Relaxed structures: BiSi2NbO8

In BiSi2NbO8, one O atom in 24 (2-fold site) was replaced by N, F or P. All runs used one cell of 36 atoms, in which the atoms and the lattice relaxed.

BiSi2NbO8 (I-4m2), relaxed in PBEsol (VASP):
{"group": "I-4m2", "cell": {"a": 6.808, "c": 5.975}, "sites": [["Bi", "2d", 0, 0.5, 0.75], ["Nb", "2a", 0, 0, 0], ["O", "8i", 0, 0.1682, 0.6952], ["O", "8i", 0, 0.3023, 0.0883], ["Si", "2b", 0, 0, 0.5], ["Si", "2c", 0, 0.5, 0.25]]}

N substituting for O (2-fold site) in BiSi2NbO8 (I-4m2), 1 in 24, relaxed in PBEsol (VASP):
36
Lattice="0 6.7653 0 6.7605 0 -0.008 3.3911 3.3827 -9.0296" pbc="T T T"
Nb 10.027 3.383 -9.023
Si 6.771 6.765 -9.023
N 8.138 3.383 -8.592
O 5.446 3.383 -8.518
O 5.638 6.765 -7.85
O 7.922 6.765 -7.866
Si 6.766 3.383 -7.535
Bi 3.402 6.765 -7.531
O 3.383 4.537 -7.157
O 3.383 8.994 -7.157
O 6.774 4.721 -6.542
O 6.774 8.81 -6.542
Si 3.375 3.383 -6.012
Nb 6.789 6.765 -6.023
O 2.078 6.765 -5.498
O 4.736 6.765 -5.474
O 2.235 3.383 -4.833
O 4.508 3.383 -4.832
Bi 6.755 3.383 -4.526
Si 3.4 6.765 -4.499
O 6.814 5.623 -4.216
O 6.814 7.908 -4.216
O 3.38 1.328 -3.5
O 3.38 5.437 -3.5
Si 6.803 6.765 -3.05
Nb 3.37 3.383 -3.024
O 1.328 3.383 -2.491
O 5.406 3.383 -2.49
O 1.168 6.765 -1.86
O 5.603 6.765 -1.948
Si 6.75 3.383 -1.511
Bi 3.389 6.765 -1.438
O 3.363 2.239 -1.173
O 3.363 4.527 -1.173
O 6.755 2.053 -0.54
O 6.755 4.712 -0.54

F substituting for O (2-fold site) in BiSi2NbO8 (I-4m2), 1 in 24, spin-polarized, relaxed in PBEsol (VASP):
36
Lattice="0 6.8416 0 6.8987 0 -0.0119 3.465 3.4208 -8.9642" pbc="T T T"
O 5.587 3.421 -8.506
F 8.151 3.421 -8.295
O 5.722 6.842 -7.823
O 8.031 6.842 -7.8
Bi 3.436 6.842 -7.488
Si 6.749 3.421 -7.38
O 3.478 4.558 -7.172
O 3.478 9.126 -7.172
O 6.836 4.772 -6.504
O 6.836 8.911 -6.504
Si 3.466 3.421 -5.981
Nb 6.858 6.842 -5.979
O 4.778 6.842 -5.485
O 8.975 6.842 -5.461
O 2.307 3.421 -4.83
O 4.62 3.421 -4.815
Si 3.435 6.842 -4.524
Bi 6.914 3.421 -4.434
O 6.857 5.691 -4.147
O 6.857 7.992 -4.147
O 3.467 5.523 -3.515
O 3.467 8.16 -3.515
Nb 3.467 3.421 -2.993
Si 6.911 6.842 -2.988
O 1.383 3.421 -2.482
O 5.597 3.421 -2.457
O 1.244 6.842 -1.891
O 5.827 6.842 -1.741
Bi 3.478 6.842 -1.603
Si 6.953 3.421 -1.503
O 3.458 2.268 -1.175
O 3.458 4.574 -1.175
O 6.978 2.078 -0.542
O 6.978 4.763 -0.542
Si 3.424 3.421 -0.009
Nb 0.174 6.842 -0.025

P substituting for O (2-fold site) in BiSi2NbO8 (I-4m2), 1 in 24, spin-polarized, relaxed in PBEsol (VASP):
36
Lattice="0 6.7889 0 7.0101 0 -0.0123 3.52 3.3944 -9.0581" pbc="T T T"
Si 6.911 6.789 -9.054
O 5.61 3.394 -8.655
P 8.571 3.394 -8.369
O 5.693 6.789 -7.953
O 8.004 6.789 -7.808
Bi 3.383 6.789 -7.538
Si 6.656 3.394 -7.416
O 3.701 4.579 -7.093
O 3.701 8.999 -7.093
O 6.643 4.76 -6.516
O 6.643 8.818 -6.516
Nb 6.796 6.789 -6.07
Si 3.594 3.394 -5.978
O 2.159 6.789 -5.505
O 4.818 6.789 -5.55
O 2.387 3.394 -4.847
O 4.694 3.394 -4.73
Si 3.481 6.789 -4.55
Bi 7.004 3.394 -4.471
O 6.987 5.65 -4.271
O 6.987 7.928 -4.271
O 3.551 5.475 -3.519
O 3.551 8.102 -3.519
Si 7.083 6.789 -3.108
Nb 3.483 3.394 -3.028
O 1.464 3.394 -2.548
O 5.793 3.394 -2.46
O 1.312 6.789 -2.023
O 5.942 6.789 -1.94
Bi 3.622 6.789 -1.566
Si 7.155 3.394 -1.526
O 3.488 2.259 -1.196
O 3.488 4.53 -1.196
O 7.225 2.042 -0.593
O 7.225 4.747 -0.593
Nb 0.22 6.789 -0.182
